Hexagonal CaInAs from first principles

This crystal was modelled from CaAgAs (P-62m) by replacing Ag by In.

The geometry is from PBE (our DFT code, 420 eV cutoff) under symmetry constraints. Values from the machine-learned potential PET-OMAD-S follow a separate relaxation.

Computing times, on virtual CPUs of a shared Intel Xeon (Granite Rapids) server
Method | k-points | One run
PBE (our DFT code) | 5×5×7 | 27 s on 1 CPU
MS2 (VASP) | 5×5×7 | not given
HSE06 (our DFT code) | 3×3×4 | 1.9 min on 2 CPUs
PET-OMAD-S | n/a | under 1 s on 1 CPU
One run is the wall time to compute the 9-atom cell from scratch, at fixed geometry with those k-points, plus any analysis of its bands, orbitals and charges, which differs between methods.

A machine-learned potential finds that this structure, once disturbed, distorts and gains at least 51 meV per atom. The density of states is a broadened average over interpolated bands, and can be 20% or more from the value at the Fermi level itself.

Method | Formation energy (eV/atom) | Volume per atom (Å³) | Density of states at E_F (states/eV per atom) | Highest phonon at Γ (cm⁻¹)
PBE | −0.571 | 26.09 | 0.52 | 154
PET-OMAD-S | −0.611 | 24.53 | n/a | 247

It has no band gap in PBE.

At 0 K, PBE finds it unstable, with imaginary vibration at the zone centre (down to 64i cm⁻¹).

{"space_group": "P-62m (No. 189)", "abc_angstrom": [7.947, 7.947, 4.293], "angles": [90, 90, 120], "sites": [["Ca", "3g", 0, 0.5983, 0.5], ["As", "1b", 0, 0, 0.5], ["As", "2c", 0.3333, 0.6667, 0], ["In", "3f", 0, 0.2595, 0]]}